Tetragonal KAlZr2O6 from first principles

This crystal was modelled from KScZr2O6 (P4/mmm; itself made from BaTaO3 by substitution) by replacing Sc by Al.

PBEsol: plane-wave DFT (VASP), gave the structure
MACE-MPA-0: machine-learned potential, relaxed for itself

Computing times, on virtual CPUs of a shared server
Method | k-points | One run
PBEsol (VASP) | 8×8×4 | 2.3 min on 1 CPU
MACE-MPA-0 | n/a | under 1 s on 1 CPU
One run is the wall time to compute the 10-atom cell from scratch, at fixed geometry with those k-points, plus any analysis of its bands, orbitals and charges, which differs between methods.

A machine-learned potential finds that this structure, once disturbed, distorts and gains at least 547 meV per atom.

The crystal is tetragonal, P4/mmm (No. 123), with a = 4.061 Å, c = 8.111 Å. Its sites are O 1c (1/2, 1/2, 0), 4i (0, 1/2, 0.194), 1d (1/2, 1/2, 1/2); K 1b (0, 0, 1/2); Al 1a (0, 0, 0); Zr 2h (1/2, 1/2, 0.241).

Property | Method and value
Band gap (eV) | PBEsol gives 0.04
Formation energy (eV/atom) | PBEsol gives −2.438, MACE-MPA-0 gives −2.428
Volume per atom (Å³) | PBEsol gives 13.38, MACE-MPA-0 gives 14.39

At 0 K, MACE-MPA-0 finds it unstable, with imaginary vibration at the zone centre (down to 322i cm⁻¹).